Relaxed structures: La3Pt3Ge

In La3Pt3Ge, one Ge atom in 4 was replaced by Zn or Sb. All runs used one cell of 28 atoms, in which the atoms and the lattice relaxed.

La3Pt3Ge (P-1), relaxed in PBEsol:
{"group": "P-1", "cell": {"a": 4.241, "b": 5.868, "c": 14.091, "alpha": 87.87, "beta": 81.52, "gamma": 68.82}, "sites": [["Ge", "2i", 0.3362, 0.9253, 0.3994], ["La", "2i", 0.0125, 0.741, 0.23], ["La", "2i", 0.1787, 0.7191, 0.9239], ["La", "2i", 0.3612, 0.6658, 0.6149], ["Pt", "2i", 0.0934, 0.2691, 0.5462], ["Pt", "2i", 0.2932, 0.1755, 0.2338], ["Pt", "2i", 0.4516, 0.1754, 0.9233]]}

La3Pt3Ge (P-1), relaxed in r2SCAN:
{"group": "P-1", "cell": {"a": 4.263, "b": 5.953, "c": 14.33, "alpha": 86.2, "beta": 81.64, "gamma": 69.07}, "sites": [["Ge", "2i", 0.2582, 0.082, 0.3978], ["La", "2i", 0.0317, 0.3279, 0.6127], ["La", "2i", 0.102, 0.719, 0.0768], ["La", "2i", 0.2473, 0.7405, 0.7701], ["Pt", "2i", 0.3623, 0.7298, 0.5482], ["Pt", "2i", 0.3718, 0.1771, 0.0768], ["Pt", "2i", 0.4701, 0.8215, 0.2335]]}

La3Pt3Ge (P-1), relaxed in HSE06:
{"group": "P-1", "cell": {"a": 4.274, "b": 5.921, "c": 14.371, "alpha": 87.93, "beta": 81.76, "gamma": 68.88}, "sites": [["Ge", "2i", 0.3371, 0.9219, 0.4008], ["La", "2i", 0.0107, 0.7424, 0.2313], ["La", "2i", 0.1794, 0.7188, 0.9233], ["La", "2i", 0.3607, 0.67, 0.6119], ["Pt", "2i", 0.0937, 0.2668, 0.5474], ["Pt", "2i", 0.2947, 0.1683, 0.2361], ["Pt", "2i", 0.4533, 0.1729, 0.9223]]}

Zn substituting for Ge in La3Pt3Ge (P-1), 1 in 4, relaxed in PBEsol:
28
Lattice="-5.4997 -2.1171 0.0004 -5.4956 6.3407 -0.0097 -0.3271 2.1312 -13.8964" pbc="T T T"
Pt -4.844 2.129 -12.827
La -1.855 2.133 -12.83
La -7.362 4.235 -12.85
Pt -4.842 6.352 -12.85
Pt -6.757 2.117 -10.653
La -4.361 4.239 -10.712
La -9.845 6.344 -10.694
Pt -6.742 6.354 -10.667
La -2.019 2.108 -8.55
La -7.524 4.25 -8.549
Ge -5.283 2.135 -8.324
Ge -5.276 6.338 -8.321
Pt -4.219 0.014 -7.57
Pt -4.153 4.234 -7.626
Pt -7.141 2.078 -6.318
Pt -7.135 6.384 -6.322
Zn -6.024 4.229 -5.594
Ge -6.009 0.009 -5.505
La -9.279 4.227 -5.375
La -3.773 2.122 -5.346
Pt -4.606 4.239 -3.266
Pt -4.562 -0.001 -3.244
La -1.463 0.007 -3.2
La -6.981 2.122 -3.203
Pt -6.494 0.001 -1.077
La -3.98 2.096 -1.074
La -9.487 4.247 -1.058
Pt -6.5 4.226 -1.077

Zn substituting for Ge in La3Pt3Ge (P-1), 1 in 4, relaxed in r2SCAN:
28
Lattice="-5.5963 -2.1209 -0.0042 -5.597 6.3645 -0.0117 -0.3441 2.1336 -14.1373" pbc="T T T"
Pt -4.935 2.133 -13.051
La -7.517 4.252 -13.071
Pt -4.938 6.37 -13.077
La -1.903 2.136 -13.041
Pt -6.927 2.125 -10.856
La -4.46 4.252 -10.907
La -10.042 6.366 -10.884
Pt -6.915 6.374 -10.87
La -2.026 2.109 -8.675
La -7.635 4.266 -8.686
Ge -5.346 2.146 -8.47
Ge -5.335 6.355 -8.476
Pt -4.223 4.247 -7.763
Pt -4.289 0.017 -7.719
Pt -7.271 2.082 -6.409
Pt -7.255 6.408 -6.411
Zn -6.156 4.239 -5.699
Ge -6.137 0.015 -5.58
La -3.854 2.124 -5.461
La -9.472 4.252 -5.499
Pt -4.623 0.001 -3.3
La -7.105 2.132 -3.259
Pt -4.698 4.252 -3.338
La -1.484 0.006 -3.248
Pt -6.631 0.008 -1.104
La -4.058 2.095 -1.101
Pt -6.63 4.245 -1.103
La -9.661 4.275 -1.087

Zn substituting for Ge in La3Pt3Ge (P-1), 1 in 4, relaxed in HSE06:
28
Lattice="-5.5537 -2.1249 -0.0087 -5.5561 6.3809 -0.0151 -0.3525 2.137 -14.2141" pbc="T T T"
Pt -4.93 2.136 -13.117
La -1.896 2.141 -13.108
La -7.471 4.256 -13.147
Pt -4.93 6.382 -13.135
Pt -6.821 2.126 -10.883
La -4.445 4.257 -10.941
La -9.98 6.38 -10.925
Pt -6.808 6.387 -10.898
La -2.031 2.114 -8.717
La -7.595 4.271 -8.726
Ge -5.33 2.143 -8.499
Ge -5.329 6.371 -8.493
Pt -4.279 0.012 -7.759
Pt -4.216 4.255 -7.817
Pt -7.219 2.076 -6.47
Pt -7.201 6.44 -6.473
Zn -6.113 4.252 -5.755
Ge -6.078 0.019 -5.652
La -9.399 4.268 -5.552
La -3.826 2.13 -5.519
Pt -4.646 0.006 -3.358
Pt -4.692 4.268 -3.363
La -1.468 0.01 -3.285
La -7.048 2.143 -3.298
Pt -6.554 0.007 -1.125
La -4.025 2.102 -1.106
La -9.587 4.292 -1.093
Pt -6.556 4.26 -1.115

Sb substituting for Ge in La3Pt3Ge (P-1), 1 in 4, relaxed in PBEsol:
28
Lattice="-5.5221 -2.1232 0.0078 -5.5282 6.3855 0.0027 -0.3093 2.1358 -13.9528" pbc="T T T"
Pt -4.829 2.134 -12.874
La -1.84 2.136 -12.89
La -7.36 4.267 -12.88
Pt -4.829 6.389 -12.874
La -9.873 6.38 -10.778
Pt -6.724 2.141 -10.709
La -4.332 4.263 -10.73
Pt -6.752 6.377 -10.717
La -2.058 2.118 -8.633
La -7.562 4.266 -8.598
Ge -5.329 2.117 -8.395
Ge -5.318 6.396 -8.399
Pt -4.212 -0.002 -7.656
Pt -4.199 4.261 -7.711
Pt -7.218 2.046 -6.403
Pt -7.198 6.486 -6.396
Ge -6.067 0.021 -5.55
Sb -6.109 4.259 -5.456
La -3.78 2.106 -5.387
La -9.322 4.308 -5.373
Pt -4.593 0.012 -3.233
La -1.508 0.038 -3.145
La -7.031 2.117 -3.132
Pt -4.478 4.264 -3.126
Pt -6.508 0.004 -1.028
La -3.996 2.135 -1.032
La -9.505 4.264 -1.05
Pt -6.503 4.273 -1.037

Sb substituting for Ge in La3Pt3Ge (P-1), 1 in 4, relaxed in HSE06:
28
Lattice="-5.5713 -2.1427 0.0146 -5.5734 6.4337 0.0122 -0.2924 2.1482 -14.2444" pbc="T T T"
La -1.848 2.154 -13.154
Pt -4.872 2.146 -13.129
La -7.412 4.291 -13.124
Pt -4.867 6.436 -13.122
La -9.941 6.426 -10.979
Pt -6.733 2.151 -10.903
La -4.356 4.296 -10.908
Pt -6.763 6.422 -10.912
La -2.023 2.128 -8.767
La -7.563 4.305 -8.709
Ge -5.328 2.125 -8.572
Ge -5.31 6.45 -8.559
Pt -4.205 4.29 -7.904
Pt -4.232 -0.005 -7.819
Pt -7.24 2.051 -6.523
Pt -7.223 6.537 -6.5
Ge -6.137 0.014 -5.664
La -3.837 2.131 -5.562
La -9.425 4.314 -5.528
Sb -6.206 4.285 -5.515
Pt -4.687 0.01 -3.334
La -1.537 0.028 -3.233
La -7.102 2.131 -3.198
Pt -4.536 4.291 -3.191
Pt -6.555 -0.003 -1.056
La -4.035 2.154 -1.058
La -9.593 4.286 -1.073
Pt -6.555 4.304 -1.049
